Relaxed structures: CaCO3

A uniaxial stress strained CaCO3 along [0001]. Positive strain is tensile. The atoms and the rest of the lattice relaxed, so that the only stress is the imposed one.

CaCO3 (R-3c), -1.5% uniaxial strain along [0001], relaxed in PBEsol (VASP):
{"group": "R-3c", "cell": {"a": 5.027, "c": 16.603}, "sites": [["C", "6a", 0, 0, 0.25], ["Ca", "6b", 0, 0, 0], ["O", "18e", 0, 0.2575, 0.75]]}

CaCO3 (R-3c), +1.5% uniaxial strain along [0001], relaxed in PBEsol (VASP):
{"group": "R-3c", "cell": {"a": 4.987, "c": 17.109}, "sites": [["C", "6a", 0, 0, 0.25], ["Ca", "6b", 0, 0, 0], ["O", "18e", 0, 0.2596, 0.75]]}

CaCO3 (R-3c), +3% uniaxial strain along [0001], relaxed in PBEsol (VASP):
{"group": "R-3c", "cell": {"a": 4.967, "c": 17.362}, "sites": [["C", "6a", 0, 0, 0.25], ["Ca", "6b", 0, 0, 0], ["O", "18e", 0, 0.2607, 0.75]]}

CaCO3 (R-3c), +3% uniaxial strain along [0001], other dimensions held, relaxed in PBEsol (VASP):
{"group": "R-3c", "cell": {"a": 5.007, "c": 17.362}, "sites": [["C", "6a", 0, 0, 0.25], ["Ca", "6b", 0, 0, 0], ["O", "18e", 0, 0.2589, 0.25]]}
